Relaxed structures: Hf3Co2Cu

Films of Hf3Co2Cu with (110) faces were cut to different thicknesses. Each has the bulk's composition, and bare surfaces. The in-plane lattice was held at the bulk's, and all atoms relaxed.

The (110) surface of Hf3Co2Cu (P4/mmm), 4.4 Å film, relaxed in r2SCAN:
12
Lattice="9.475 0 0 0 4.4686 0 0 0 15.2228" pbc="T T F"
Hf 0 2.234 6.473
Hf 3.003 2.234 6.474
Hf 6.472 2.234 6.474
Co 1.573 0 6.779
Cu 4.737 0 6.798
Co 7.902 0 6.779
Co 1.573 2.234 8.443
Cu 4.737 2.234 8.425
Co 7.902 2.234 8.443
Hf 0 0 8.75
Hf 3.003 0 8.748
Hf 6.472 0 8.748

The (110) surface of Hf3Co2Cu (P4/mmm), 4.4 Å film, relaxed in PBEsol:
12
Lattice="9.3918 0 0 0 4.4461 0 0 0 15.2228" pbc="T T F"
Hf 0 2.223 6.486
Hf 2.991 2.223 6.475
Hf 6.401 2.223 6.475
Co 1.57 0 6.786
Cu 4.696 0 6.784
Co 7.821 0 6.786
Co 1.57 2.223 8.436
Cu 4.696 2.223 8.439
Co 7.821 2.223 8.436
Hf 0 0 8.737
Hf 2.991 0 8.747
Hf 6.401 0 8.747

The (110) surface of Hf3Co2Cu (P4/mmm), 6.7 Å film, relaxed in r2SCAN:
18
Lattice="9.475 0 0 0 4.4686 0 0 0 17.4455" pbc="T T F"
Hf 0 2.234 6.447
Hf 3.034 2.234 6.481
Hf 6.441 2.234 6.481
Cu 4.737 0 6.648
Co 1.572 0 6.739
Co 7.903 0 6.739
Hf 0 0 8.723
Hf 3.089 0 8.723
Hf 6.386 0 8.723
Co 1.53 2.234 8.723
Cu 4.737 2.234 8.723
Co 7.945 2.234 8.723
Co 1.572 0 10.706
Co 7.903 0 10.706
Cu 4.737 0 10.798
Hf 0 2.234 10.999
Hf 3.034 2.234 10.964
Hf 6.441 2.234 10.964

The (110) surface of Hf3Co2Cu (P4/mmm), 6.7 Å film, relaxed in PBEsol:
18
Lattice="9.3918 0 0 0 4.4461 0 0 0 17.4455" pbc="T T F"
Hf 0 2.223 6.488
Hf 3.017 2.223 6.494
Hf 6.374 2.223 6.494
Cu 4.696 0 6.638
Co 1.564 0 6.74
Co 7.827 0 6.74
Hf 0 0 8.723
Hf 3.069 0 8.723
Hf 6.323 0 8.723
Co 1.543 2.223 8.723
Cu 4.696 2.223 8.723
Co 7.849 2.223 8.723
Co 1.564 0 10.705
Co 7.827 0 10.705
Cu 4.696 0 10.808
Hf 0 2.223 10.958
Hf 3.017 2.223 10.951
Hf 6.374 2.223 10.951

The (110) surface of Hf3Co2Cu (P4/mmm), 8.9 Å film, relaxed in r2SCAN:
24
Lattice="9.475 0 0 0 4.4686 0 0 0 19.6683" pbc="T T F"
Hf 0 2.234 6.441
Hf 3.02 2.234 6.44
Hf 6.455 2.234 6.44
Cu 4.737 0 6.655
Co 1.582 0 6.771
Co 7.893 0 6.771
Cu 4.737 2.234 8.492
Co 1.537 2.234 8.627
Co 7.938 2.234 8.627
Hf 0 0 8.724
Hf 3.102 0 8.731
Hf 6.373 0 8.731
Hf 0 2.234 10.945
Hf 3.102 2.234 10.938
Hf 6.373 2.234 10.938
Co 1.537 0 11.041
Co 7.938 0 11.041
Cu 4.737 0 11.176
Co 1.582 2.234 12.897
Co 7.893 2.234 12.897
Cu 4.737 2.234 13.014
Hf 0 0 13.227
Hf 3.02 0 13.228
Hf 6.455 0 13.228

The (110) surface of Hf3Co2Cu (P4/mmm), 8.9 Å film, relaxed in PBEsol:
24
Lattice="9.3918 0 0 0 4.4461 0 0 0 19.6683" pbc="T T F"
Hf 0 2.223 6.465
Hf 3.002 2.223 6.456
Hf 6.39 2.223 6.456
Cu 4.696 0 6.668
Co 1.568 0 6.768
Co 7.823 0 6.768
Cu 4.696 2.223 8.517
Co 1.534 2.223 8.595
Co 7.858 2.223 8.595
Hf 0 0 8.733
Hf 3.067 0 8.739
Hf 6.325 0 8.739
Hf 0 2.223 10.935
Hf 3.067 2.223 10.929
Hf 6.325 2.223 10.929
Co 1.534 0 11.073
Co 7.858 0 11.073
Cu 4.696 0 11.152
Co 1.568 2.223 12.9
Co 7.823 2.223 12.9
Cu 4.696 2.223 13
Hf 0 0 13.203
Hf 3.002 0 13.213
Hf 6.39 0 13.213
